Relaxed structures: AgSnF6

Biaxial strain was applied to AgSnF6 in the (001) plane. Positive strain is tensile. The atoms and the rest of the lattice relaxed, so that the only stress is the imposed one.

AgSnF6 (P-1), -1.5% biaxial strain in the (001) plane, relaxed in r2SCAN (doubtful: two programs disagree under PBEsol):
{"group": "P-1", "cell": {"a": 5.085, "b": 5.089, "c": 5.701, "alpha": 88.74, "beta": 65.7, "gamma": 61.24}, "sites": [["Ag", "1a", 0, 0, 0], ["F", "2i", 0.1381, 0.1258, 0.2626], ["F", "2i", 0.1744, 0.2397, 0.7299], ["F", "2i", 0.4384, 0.4459, 0.2804], ["Sn", "1g", 0, 0.5, 0.5]]}

AgSnF6 (P-1), -1.5% biaxial strain in the (001) plane, relaxed in PBEsol (doubtful: two programs disagree under PBEsol):
{"group": "P-1", "cell": {"a": 5.195, "b": 5.329, "c": 5.698, "alpha": 64.26, "beta": 89.45, "gamma": 61.53}, "sites": [["Ag", "1a", 0, 0, 0], ["F", "2i", 0.1289, 0.132, 0.2561], ["F", "2i", 0.2446, 0.151, 0.7335], ["F", "2i", 0.4278, 0.4363, 0.2809], ["Sn", "1f", 0.5, 0, 0.5]]}

AgSnF6 (P-1), +1.5% biaxial strain in the (001) plane, relaxed in r2SCAN (doubtful: two programs disagree under PBEsol):
{"group": "P-1", "cell": {"a": 5.24, "b": 5.244, "c": 5.647, "alpha": 89.18, "beta": 64.66, "gamma": 61.24}, "sites": [["Ag", "1a", 0, 0, 0], ["F", "2i", 0.1322, 0.1334, 0.2597], ["F", "2i", 0.1563, 0.2457, 0.7333], ["F", "2i", 0.4389, 0.4322, 0.2792], ["Sn", "1g", 0, 0.5, 0.5]]}

AgSnF6 (P-1), +1.5% biaxial strain in the (001) plane, relaxed in PBEsol (doubtful: two programs disagree under PBEsol):
{"group": "P-1", "cell": {"a": 5.353, "b": 5.491, "c": 5.666, "alpha": 63.16, "beta": 89.78, "gamma": 61.53}, "sites": [["Ag", "1a", 0, 0, 0], ["F", "2i", 0.1404, 0.1222, 0.2532], ["F", "2i", 0.2487, 0.131, 0.7362], ["F", "2i", 0.4105, 0.4377, 0.2794], ["Sn", "1f", 0.5, 0, 0.5]]}

AgSnF6 (P-1), +3% biaxial strain in the (001) plane, relaxed in r2SCAN (doubtful: two programs disagree under PBEsol):
{"group": "P-1", "cell": {"a": 5.317, "b": 5.321, "c": 5.627, "alpha": 89.39, "beta": 64.15, "gamma": 61.24}, "sites": [["Ag", "1a", 0, 0, 0], ["F", "2i", 0.1277, 0.1382, 0.2585], ["F", "2i", 0.1466, 0.2485, 0.7349], ["F", "2i", 0.4397, 0.4239, 0.2784], ["Sn", "1g", 0, 0.5, 0.5]]}

AgSnF6 (P-1), +3% biaxial strain in the (001) plane, relaxed in PBEsol (doubtful: two programs disagree under PBEsol):
{"group": "P-1", "cell": {"a": 5.432, "b": 5.572, "c": 5.656, "alpha": 62.62, "beta": 89.94, "gamma": 61.53}, "sites": [["Ag", "1a", 0, 0, 0], ["F", "2i", 0.1465, 0.1151, 0.2535], ["F", "2i", 0.2529, 0.1182, 0.7396], ["F", "2i", 0.3988, 0.4395, 0.2783], ["Sn", "1f", 0.5, 0, 0.5]]}

AgSnF6 (P-1), +3% biaxial strain in the (001) plane, other dimensions held, relaxed in r2SCAN (doubtful: two programs disagree under PBEsol):
{"group": "P-1", "cell": {"a": 5.317, "b": 5.322, "c": 5.711, "alpha": 88.97, "beta": 64.57, "gamma": 61.24}, "sites": [["Ag", "1a", 0, 0, 0], ["F", "2i", 0.1152, 0.1478, 0.2617], ["F", "2i", 0.1459, 0.2426, 0.7314], ["F", "2i", 0.4393, 0.4185, 0.2808], ["Sn", "1g", 0, 0.5, 0.5]]}

AgSnF6 (P-1), +3% biaxial strain in the (001) plane, other dimensions held, relaxed in PBEsol (doubtful: two programs disagree under PBEsol):
{"group": "P-1", "cell": {"a": 5.432, "b": 5.572, "c": 5.725, "alpha": 63.07, "beta": 89.62, "gamma": 61.53}, "sites": [["Ag", "1a", 0, 0, 0], ["F", "2i", 0.1555, 0.1038, 0.2562], ["F", "2i", 0.2474, 0.1181, 0.7358], ["F", "2i", 0.3939, 0.4385, 0.2803], ["Sn", "1f", 0.5, 0, 0.5]]}
